Relaxed structures: CaAg3Ga3

Films of CaAg3Ga3 were cut with (001) or (010) faces. Each has the bulk's composition, and bare surfaces. Indices refer to the conventional cell of the ordered crystal (P21/m). The in-plane lattice was held at the bulk's, and all atoms relaxed.

CaAg3Ga3 (P21/m), relaxed in r2SCAN:
{"group": "P2_1/m", "cell": {"a": 6.83, "b": 4.385, "c": 9.516, "beta": 110.95}, "sites": [["Ag", "2e", 0.1749, 0.75, 0.9396], ["Ag", "2e", 0.4077, 0.25, 0.8437], ["Ag", "2e", 0.4995, 0.25, 0.3897], ["Ca", "2e", 0.1327, 0.75, 0.2748], ["Ga", "2e", 0.1457, 0.75, 0.6568], ["Ga", "2e", 0.2401, 0.25, 0.5359], ["Ga", "2e", 0.2872, 0.25, 0.0947]]}

CaAg3Ga3 (P21/m), relaxed in r2SCAN+D4:
{"group": "P2_1/m", "cell": {"a": 6.773, "b": 4.361, "c": 9.452, "beta": 110.61}, "sites": [["Ag", "2e", 0.1627, 0.75, 0.9413], ["Ag", "2e", 0.4127, 0.25, 0.848], ["Ag", "2e", 0.4991, 0.25, 0.3905], ["Ca", "2e", 0.1342, 0.75, 0.2782], ["Ga", "2e", 0.147, 0.75, 0.6604], ["Ga", "2e", 0.2386, 0.25, 0.5385], ["Ga", "2e", 0.2879, 0.25, 0.0965]]}

The (001) surface of CaAg3Ga3 (P21/m), 8.9 Å film, relaxed in r2SCAN:
14
Lattice="6.8299 0 0 0 4.3846 0 0 0 21.1455" pbc="T T F"
Ag 1.748 3.288 6.745
Ga 0.375 1.096 6.883
Ca 3.851 1.096 7.856
Ga 6.129 3.288 8.113
Ga 1.822 3.288 9.417
Ag 0.079 1.096 9.641
Ag 4.354 3.288 10.139
Ag 2.551 1.096 11.007
Ag 6.826 3.288 11.505
Ga 5.084 1.096 11.729
Ga 0.777 1.096 13.032
Ca 3.055 3.288 13.289
Ga 6.531 3.288 14.263
Ag 5.157 1.096 14.4

The (001) surface of CaAg3Ga3 (P21/m), 8.9 Å film, relaxed in PBEsol:
14
Lattice="6.6526 0 0 0 4.3586 0 0 0 21.1455" pbc="T T F"
Ga 0.342 1.09 6.849
Ag 1.705 3.269 6.759
Ca 3.689 1.09 7.89
Ga 5.92 3.269 8.048
Ga 1.771 3.269 9.436
Ag 0.006 1.09 9.603
Ag 4.287 3.269 10.151
Ag 2.439 1.09 10.994
Ag 0.068 3.269 11.543
Ga 4.955 1.09 11.71
Ga 0.806 1.09 13.098
Ca 3.037 3.269 13.256
Ga 6.384 3.269 14.296
Ag 5.021 1.09 14.386

The (010) surface of CaAg3Ga3 (P21/m), 8.7 Å film, relaxed in r2SCAN:
28
Lattice="9.5152 -0.0814 0 -2.3868 6.3993 0 0 0 19.5381" pbc="T T F"
Ga 5.687 1.028 6.241
Ga 2.438 5.022 6.243
Ca 2.379 0.844 6.395
Ag 4.369 3.305 6.377
Ag 8.282 1.245 6.59
Ga 6.997 3.56 6.627
Ag 0.204 3.74 6.846
Ag -1.551 5.39 8.489
Ga 0.292 1.59 8.633
Ag 2.529 3.137 8.636
Ga 1.276 5.537 8.616
Ca 4.779 5.518 8.618
Ga 4.624 1.552 8.673
Ag 7.091 2.569 9.22
Ag 0.038 3.749 10.318
Ca 2.35 0.8 10.92
Ga 5.852 0.781 10.922
Ag 4.6 3.181 10.903
Ga 6.836 4.728 10.905
Ga 2.504 4.766 10.865
Ag 8.679 0.928 11.049
Ag 6.924 2.578 12.692
Ga 0.131 2.758 12.911
Ag -1.153 5.073 12.948
Ca 4.749 5.474 13.143
Ag 2.76 3.013 13.162
Ga 4.691 1.296 13.295
Ga 1.441 5.29 13.297

The (010) surface of CaAg3Ga3 (P21/m), 8.7 Å film, relaxed in r2SCAN+D4:
28
Lattice="9.4526 -0.0495 0 -2.3501 6.3506 0 0 0 19.5381" pbc="T T F"
Ga 5.699 1.042 6.242
Ga 2.438 5.014 6.248
Ca 2.366 0.864 6.387
Ag 4.367 3.306 6.386
Ag 8.301 1.188 6.602
Ga 6.996 3.509 6.603
Ag 0.234 3.692 6.835
Ag -1.539 5.344 8.448
Ag 2.531 3.119 8.648
Ga 1.263 5.501 8.612
Ca 4.753 5.492 8.622
Ga 4.616 1.537 8.667
Ga 0.301 1.582 8.67
Ag 7.063 2.559 9.208
Ag 0.039 3.742 10.33
Ca 2.349 0.809 10.916
Ga 5.839 0.8 10.926
Ag 4.572 3.182 10.89
Ga 6.802 4.719 10.868
Ga 2.487 4.764 10.871
Ag 8.642 0.957 11.09
Ag 6.868 2.609 12.703
Ga 0.106 2.793 12.935
Ag -1.199 5.113 12.936
Ag 2.735 2.995 13.152
Ca 4.737 5.437 13.151
Ga 4.665 1.287 13.29
Ga 1.404 5.259 13.296
